Relaxed structures: LaLuO3

In LaLuO3, every La atom was replaced by Al, Sc or Y. Each began in the structure of LaLuO3, and the atoms and the lattice relaxed within its symmetry.

AlLuO3 (P-3m1), unstable to distortion according to a learned potential, relaxed in PBE (VASP):
{"group": "P-3m1", "cell": {"a": 3.298, "c": 11.592}, "sites": [["Al", "2d", "1/3", "2/3", 0.6156], ["Lu", "2d", "1/3", "2/3", 0.1302], ["O", "1a", 0, 0, 0], ["O", "1b", 0, 0, 0.5], ["O", "2d", "1/3", "2/3", 0.3437], ["O", "2d", "1/3", "2/3", 0.8048]]}

ScLuO3 (P-3m1), relaxed in PBE (VASP):
{"group": "P-3m1", "cell": {"a": 3.486, "c": 11.384}, "sites": [["Lu", "2d", "1/3", "2/3", 0.1289], ["O", "1a", 0, 0, 0], ["O", "1b", 0, 0, 0.5], ["O", "2d", "1/3", "2/3", 0.3307], ["O", "2d", "1/3", "2/3", 0.8159], ["Sc", "2d", "1/3", "2/3", 0.6214]]}

YLuO3 (P-3m1), relaxed in PBE (VASP):
{"group": "P-3m1", "cell": {"a": 3.618, "c": 11.652}, "sites": [["Lu", "2d", "1/3", "2/3", 0.1223], ["O", "1a", 0, 0, 0], ["O", "1b", 0, 0, 0.5], ["O", "2d", "1/3", "2/3", 0.3173], ["O", "2d", "1/3", "2/3", 0.8288], ["Y", "2d", "1/3", "2/3", 0.6279]]}

YLuO3 (P-3m1), held on the lattice of LaLuO3, relaxed in PBE (VASP):
{"group": "P-3m1", "cell": {"a": 3.773, "c": 11.832}, "sites": [["Lu", "2d", "1/3", "2/3", 0.1251], ["O", "1a", 0, 0, 0], ["O", "1b", 0, 0, 0.5], ["O", "2d", "1/3", "2/3", 0.3172], ["O", "2d", "1/3", "2/3", 0.8287], ["Y", "2d", "1/3", "2/3", 0.631]]}
